Relaxed structures: TiSn3S8

In TiSn3S8, every Ti atom was replaced by V, Mo or Hf. Each began in the structure of TiSn3S8, and the atoms and the lattice relaxed within its symmetry.

HfSn3S8 (R-3m), held on the lattice of TiSn3S8, relaxed in PBE (VASP):
{"group": "R-3m", "cell": {"a": 7.461, "c": 17.549}, "sites": [["Hf", "3b", 0, 0, 0.5], ["S", "6c", 0, 0, 0.2508], ["S", "18h", 0.0069, 0.5035, 0.2491], ["Sn", "9e", 0, 0.5, 0]]}
